Triclinic Mg5HgS2Se2Te2 from first principles

Mg5HgS2Se2Te2 was modelled from Zn3SSeTe (Cm; itself made from ZnSe by substitution) by replacing 83.3% of the Zn by Mg in an ordered pattern, then replacing Zn by Hg.

The geometry is from HSE06 (our DFT code, 420 eV cutoff). Values from r2SCAN (our DFT code) and r2SCAN+D4+SOC (our DFT code) follow a separate relaxation.

Computing times, on virtual CPUs of a shared Intel Xeon server
Method | k-points | One run
HSE06 (our DFT code) | 2×2×2 | 96 s on 1 CPU
r2SCAN (our DFT code) | 4×4×4 | 2.6 min on 2 CPUs
r2SCAN+D4+SOC (our DFT code) | 4×4×4 | 2.5 min on 8 CPUs
r2SCANh (VASP) | 2×2×2 | not given
One run is the wall time to compute the 12-atom cell from scratch, at fixed geometry with those k-points, plus any analysis of its bands, orbitals and charges, which differs between methods. Semilocal runs correct the energies, forces and stresses of HSE06 (our DFT code) and r2SCANh (VASP) for a coarse k-mesh, and a single run's time leaves them out.

The formation energy's elemental references include the S8 molecule. The HSE06 k-mesh is coarse, which can put its gap about 0.05 eV off.

data_Mg5HgS2Se2Te2
_symmetry_space_group_name_H-M 'P1'
_symmetry_Int_Tables_number 1
_cell_length_a 7.394
_cell_length_b 7.396
_cell_length_c 7.418
_cell_angle_alpha 80.67
_cell_angle_beta 60.2
_cell_angle_gamma 70.86
loop_
_atom_site_label
_atom_site_fract_x
_atom_site_fract_y
_atom_site_fract_z
S1 0.7018 0.8838 0.34
S2 0.2142 0.3718 0.3387
Mg1 0.9783 0.9781 0.0128
Mg2 0.4724 0.4857 0.0137
Mg3 0.3387 0.0166 0.3553
Hg1 0.8345 0.5058 0.3418
Mg4 0.1874 0.5086 0.6324
Mg5 0.6854 0.0001 0.6404
Se1 0.046 0.8771 0.6606
Se2 0.5363 0.3707 0.6706
Te1 0.8798 0.3732 0.9875
Te2 0.3753 0.8785 0.0062

Hg has 2 S at 2.64, 1 Se at 2.67 and 1 Te at 2.78 Å.

At 0 K, HSE06 finds no imaginary vibration at the zone centre.

Property | HSE06 | r2SCAN | r2SCAN+D4+SOC
Band gap (eV) | 2.23 | 1.81 | 1.83
Formation energy (eV/atom) | −1.134 | −1.169 | n/a
Volume per atom (Å³) | 27.71 | 27.72 | 27.37
Harmonic-mean electron mass (m_e) | n/a | 0.238 | n/a